Relaxed structures: In3GaSe4

Biaxial strain was applied to In3GaSe4 in the (001) plane. Positive strain is tensile. The atoms and the rest of the lattice relaxed, so that the only stress is the imposed one.

In3GaSe4 (I-42m), -0.5% biaxial strain in the (001) plane, relaxed in LDA (our DFT code):
{"group": "I-42m", "cell": {"a": 7.765, "c": 6.459}, "sites": [["Ga", "2a", 0, 0, 0], ["In", "2b", 0, 0, 0.5], ["In", "4c", 0, 0.5, 0], ["Se", "8i", 0.1743, 0.1743, 0.2303]]}

In3GaSe4 (I-42m), +0.5% biaxial strain in the (001) plane, relaxed in LDA (our DFT code):
{"group": "I-42m", "cell": {"a": 7.843, "c": 6.425}, "sites": [["Ga", "2a", 0, 0, 0], ["In", "2b", 0, 0, 0.5], ["In", "4c", 0, 0.5, 0], ["Se", "8i", 0.1733, 0.1733, 0.2302]]}

In3GaSe4 (I-42m), +1% biaxial strain in the (001) plane, relaxed in LDA (our DFT code):
{"group": "I-42m", "cell": {"a": 7.882, "c": 6.409}, "sites": [["Ga", "2a", 0, 0, 0], ["In", "2b", 0, 0, 0.5], ["In", "4c", 0, 0.5, 0], ["Se", "8i", 0.1727, 0.1727, 0.2301]]}

In3GaSe4 (I-42m), +1% biaxial strain in the (001) plane, relaxed in r2SCAN (VASP):
{"group": "I-42m", "cell": {"a": 8.214, "c": 6.563}, "sites": [["Ga", "2a", 0, 0, 0], ["In", "2b", 0, 0, 0.5], ["In", "4c", 0, 0.5, 0], ["Se", "8i", 0.1652, 0.1652, 0.2298]]}

In3GaSe4 (I-42m), +1% biaxial strain in the (001) plane, other dimensions held, relaxed in LDA (our DFT code):
{"group": "I-42m", "cell": {"a": 7.882, "c": 6.442}, "sites": [["Ga", "2a", 0, 0, 0], ["In", "2b", 0, 0, 0.5], ["In", "4c", 0, 0.5, 0], ["Se", "8i", 0.1723, 0.1723, 0.2302]]}
